Hg3STe2 (I-4m2)

Hg3STe2 was derived from Zn3STe2 (I-4m2; itself made from ZnTe by substitution) by replacing Zn by Hg.

VASP relaxed the cell in PBE, with PBE PAW potentials (S, Te, Hg), a 450 eV cutoff, Gaussian smearing of 0.02 eV. That geometry also served for the hybrid B3LYP (VASP). A copy was also relaxed with the machine-learned potential MACE-MPA-0.

Computing times, on virtual CPUs of a shared server
Method | k-points | One run
PBE (VASP) | 5×5×5 | 82 s on 1 CPU
LAK (VASP) | 5×5×5 | 10 min on 2 CPUs
B3LYP (VASP) | 3×3×3 | 6.3 min on 4 CPUs
MACE-MPA-0 | n/a | under 1 s on 1 CPU
One run is the wall time to compute the 6-atom cell from scratch, at fixed geometry with those k-points, plus any analysis of its bands, orbitals and charges, which differs between methods.

Spin-orbit coupling is left out of the properties listed below, though the crystal holds Hg and Te. The formation energy's elemental references include the S8 molecule. A review of the runs doubts the band gap from B3LYP (VASP), as the k-mesh, or the interpolation on it, may be too coarse.

The crystal is tetragonal, I-4m2 (No. 119), with a = 4.575 Å, c = 19.158 Å. Its sites are S 2c (0, 1/2, 1/4); Hg 4e (0, 0, 0.1785), 2b (0, 0, 1/2); Te 4f (1/2, 0, 0.0895).

Property | PBE | B3LYP | MACE-MPA-0
Band gap (eV) | 0.00 | 0.35 | n/a
Formation energy (eV/atom) | −0.124 | n/a | −0.153
Volume per atom (Å³) | 33.42 | n/a | 33.60
Bulk modulus (GPa) | 38 | n/a | 38
Highest TO phonon at Γ (cm⁻¹) | 195 | n/a | 197

It has no band gap in PBE. In GPAW, PBE gives a formation energy of −0.170 eV/atom. The force field Stillinger-Weber disagrees on the highest TO phonon at Γ, giving 327 cm⁻¹.

At 0 K, PBE finds no imaginary vibration at the zone centre.